Tetragonal Ba2CoNiTe4 from first principles

This crystal was modelled from Ba2CoNiS4 (P4mm) by replacing S by Te.

Quantum ESPRESSO relaxed the cell in PBE, with SPMS 1.0 norm-conserving PBE pseudopotentials, cutoffs of 70 Ry for the orbitals and 280 Ry for the density, and Gaussian smearing of 0.1 eV. That geometry also served for r2SCAN (VASP). A copy was also relaxed with the machine-learned potential SevenNet-l3i5 and PBEsol (VASP).

Computing times, on virtual CPUs of a shared server
Method | k-points | One run
PBE (Quantum ESPRESSO) | 9×9×5 | 5.5 min on 16 CPUs
PBEsol (VASP) | 9×9×5 | not given
r2SCAN (VASP) | 9×9×5 | not given
SevenNet-l3i5 | n/a | under 1 s on 1 CPU
One run is the wall time to compute the 8-atom cell from scratch, at fixed geometry with those k-points, plus any analysis of its bands, orbitals and charges, which differs between methods.

The density of states is a broadened average over interpolated bands, and can be 20% or more from the value at the Fermi level itself. The spins were started parallel, and another order may lie lower.

Property | PBE | SevenNet-l3i5 | r2SCAN | PBEsol
Formation energy (eV/atom) | −0.883 | −0.916 | n/a | −0.884
Spin moment per atom (μB) | 0.06 | n/a | 0.26 | 0.00
Volume per atom (Å³) | 29.46 | 29.48 | n/a | 27.87
Bulk modulus (GPa) | n/a | 36 | n/a | n/a
Density of states at E_F (states/eV per atom) | 0.68 | n/a | 0.50 | 0.62

It has no band gap in PBE, and the states at the Fermi level are mainly Co d, Ni d and Te p.

At 0 K, SevenNet-l3i5 finds no imaginary vibration in a supercell of 32 atoms.

{"space_group": "P4mm (No. 99)", "abc_angstrom": [4.86, 4.86, 9.977], "angles": [90, 90, 90], "sites": [["Te", "1b", 0.5, 0.5, 0.8516], ["Te", "1a", 0, 0, 0.1454], ["Te", "2c", 0, 0.5, 0.5017], ["Co", "1b", 0.5, 0.5, 0.5967], ["Ni", "1a", 0, 0, 0.4026], ["Ba", "1b", 0.5, 0.5, 0.2119], ["Ba", "1a", 0, 0, 0.7883]]}